Crystal record: CaMgMo2N6 (P1)

The starting structure is that of CaMoN3 (C2/m), with half of the Ca replaced by Mg in one ordered arrangement.

Method
Structure relaxed by r2SCAN in the program VASP. Also run on that structure: the hybrid HSE06@PBE (GPAW). Relaxed separately: PBEsol (VASP).

Computing times, on virtual CPUs of a shared Intel Xeon server
Method | k-points | One run
r2SCAN (VASP) | 7×5×7 | not given
r2SCAN (GPAW) | 7×5×7 | 18 min on 8 CPUs
PBEsol (VASP) | 7×5×7 | not given
SCAN (VASP) | 7×5×7 | not given
HSE06@PBE (GPAW) | 4×3×4 | 6.4 min on 8 CPUs
One run is the wall time to compute the 10-atom cell from scratch, at fixed geometry with those k-points, plus any analysis of its bands, orbitals and charges, which differs between methods.

To within 0.02 Å, the relaxed crystal has the higher symmetry Cm. In a test of crystals so near a higher symmetry, about one in twenty had stopped over 1 meV per atom short of its minimum.

Properties
Property | Method and value
Band gap (eV) | r2SCAN gives 0.49, HSE06@PBE gives 1.12, PBEsol gives 0.32
Formation energy (eV/atom) | r2SCAN gives −0.671, PBEsol gives −0.621
Volume per atom (Å³) | r2SCAN gives 13.99, PBEsol gives 13.82
Harmonic-mean electron mass (m_e) | r2SCAN gives 0.831, PBEsol gives 0.722
Harmonic-mean hole mass (m_e) | r2SCAN gives 1.16, PBEsol gives 0.96

In r2SCAN the gap is direct; the valence edge is mainly N p and Mo d; the conduction edge is mainly Mo d.

Stability
At 0 K, PBEsol finds no imaginary vibration at the zone centre.

Structure
The crystal is triclinic (P1). Its primitive cell in extended XYZ format, in Å:
10
Lattice="-0.0001 0.0003 3.5694 -5.5373 -0.018 0.0002 1.3023 -7.073 -1.7853" pbc="T T T"
N -4.528 -4.603 0
N -2.685 -2.325 0
N -5.194 -0.676 0
N 0.771 -6.803 1.784
N 0.298 -2.866 1.784
N -1.587 -5.076 1.785
Mg -2.431 -4.468 0
Ca -1.517 -1.244 1.784
Mo 0.198 -4.98 1.784
Mo -4.501 -2.412 0

Ca has 7 N at 2.39 to 2.64 Å; Mg has 4 N at 2.07 to 2.16 Å; Mo has 5 N at 1.79 to 2.19 Å.